Relaxed structures: NiPt

Biaxial strain was applied to NiPt in the (0001) plane. Positive strain is tensile. Indices refer to the conventional cell of the ordered crystal (R-3m). On the cubic axes of the simpler crystal in which Ni and Pt aren't told apart, (0001) is of the type {111}. The atoms and the rest of the lattice relaxed, so that the only stress is the imposed one.

NiPt (R-3m), -1% biaxial strain in the (0001) plane, spin-polarized, relaxed in PBE (VASP):
{"group": "R-3m", "cell": {"a": 2.687, "c": 12.855}, "sites": [["Ni", "3a", 0, 0, 0], ["Pt", "3b", 0, 0, 0.5]]}

NiPt (R-3m), +1% biaxial strain in the (0001) plane, spin-polarized, relaxed in PBE (VASP):
{"group": "R-3m", "cell": {"a": 2.741, "c": 12.661}, "sites": [["Ni", "3a", 0, 0, 0], ["Pt", "3b", 0, 0, 0.5]]}

NiPt (R-3m), +2% biaxial strain in the (0001) plane, spin-polarized, relaxed in PBE (VASP):
{"group": "R-3m", "cell": {"a": 2.768, "c": 12.566}, "sites": [["Ni", "3a", 0, 0, 0], ["Pt", "3b", 0, 0, 0.5]]}

NiPt (R-3m), +2% biaxial strain in the (0001) plane, other dimensions held, spin-polarized, relaxed in PBE (VASP):
{"group": "R-3m", "cell": {"a": 2.768, "c": 12.757}, "sites": [["Ni", "3a", 0, 0, 0], ["Pt", "3b", 0, 0, 0.5]]}
